Crystal record: TaMoSb2Cl2 (P-6m2)

This crystal was built from TaMoP2Cl2 (P-6m2; itself made from MoS2 by substitution) by replacing P by Sb.

Method
The geometry is from PBE+D3(BJ) (VASP, 520 eV cutoff) under symmetry constraints. Values from LDA (GPAW) follow a separate relaxation.

Computing times, on virtual CPUs of a shared server
Method | k-points | One run
PBE+D3(BJ) (VASP) | 14×14×3 | not given
LDA (GPAW) | 14×14×3 | 3.3 min on 2 CPUs
r2SCAN+rVV10 (VASP) | 14×14×3 | not given
One run is the wall time to compute the 6-atom cell from scratch, at fixed geometry with those k-points, plus any analysis of its bands, orbitals and charges, which differs between methods.

The density of states is a broadened average over interpolated bands, and can be 20% or more from the value at the Fermi level itself.

Structure
The crystal is hexagonal (P-6m2). Its primitive cell in POSCAR format:
TaMoSb2Cl2
1.0
3.1755 0 0
-1.5878 2.7501 0
0 0 14.2115
Sb Cl Mo Ta
2 2 1 1
Direct
0.6667 0.3333 0.3521
0.6667 0.3333 0.6479
0.3333 0.6667 0.1247
0.3333 0.6667 0.8753
0.3333 0.6667 0.5
0.6667 0.3333 0

Properties
Formation energy (eV/atom): PBE+D3(BJ) gives −0.329, LDA gives −0.457
Volume per atom (Å³): PBE+D3(BJ) gives 20.68, LDA gives 20.10
Density of states at E_F (states/eV per atom): PBE+D3(BJ) gives 0.59, LDA gives 0.57

It has no band gap in PBE+D3(BJ), and the states at the Fermi level are mainly Mo d and Ta d.